Ga3BNAs3 (Amm2)

Ga3BNAs3 was built from Ga3AlNAs3 (Amm2; itself made from GaAs by substitution) by replacing Al by B.

Method
The geometry is from r2SCAN (our DFT code, 500 eV cutoff) under symmetry constraints. Values from PBEsol (our DFT code), the machine-learned potential PET-MAD-S 1.6 and BEEF-vdW (VASP) follow a separate relaxation.

Computing times, on virtual CPUs of a shared AMD EPYC server
Method | k-points | One run
r2SCAN (our DFT code) | 10×6×6 | 2.4 min on 1 CPU
PBEsol (our DFT code) | 10×6×6 | 87 s on 1 CPU
BEEF-vdW (VASP) | 10×6×6 | not given
r2SCAN+SOC (our DFT code) | 10×6×6 | 4.8 min on 2 CPUs
HSE06 (our DFT code) | 10×6×6 | 4 min on 8 CPUs
PET-MAD-S 1.6 | n/a | under 1 s on 1 CPU
One run is the wall time to compute the 8-atom cell from scratch, at fixed geometry with those k-points, plus any analysis of its bands, orbitals and charges, which differs between methods.

The hardness isn't simulated, but is estimated as 0.151 times the shear modulus, by Teter's empirical rule. In tests on known covalent crystals, that was typically within 20% of the measured hardness, and at times 50% off. It leaves out the hardening of real samples by alloying, dopants and other defects. BEEF-vdW is a GGA with nonlocal correlation for dispersion forces, fitted with surface chemistry in mind.

Structure
The crystal is orthorhombic, Amm2 (No. 38), with a = 3.616 Å, b = 7.344 Å, c = 10.414 Å. Its sites are N 2a (0, 0, 0.6256); B 2b (1/2, 0, 0.9977); Ga 4d (0, 0.280, 0.2358), 2b (1/2, 0, 0.5248); As 2a (0, 0, 0.1085), 4e (1/2, 0.270, 0.3859). B has 4 As at 2.05 to 2.14 Å.

Stability
At 0 K, r2SCAN finds no imaginary vibration at the zone centre.

Properties
Property | r2SCAN | PBEsol | PET-MAD-S 1.6 | BEEF-vdW
Formation energy (eV/atom) | −0.237 | −0.149 | −0.228 | −0.115
Volume per atom (Å³) | 17.28 | 17.18 | 17.28 | 18.17
Bulk modulus (GPa) | n/a | 98 | 94 | n/a
Vickers hardness estimate (GPa) | n/a | 9.3 | 9.3 | n/a
Shear modulus (GPa) | n/a | 62 | 62 | n/a
Debye temperature from elasticity (K) | n/a | 427 | 427 | n/a
Highest TO phonon at Γ (cm⁻¹) | 675 | 671 | 656 | n/a

It has no band gap in r2SCAN.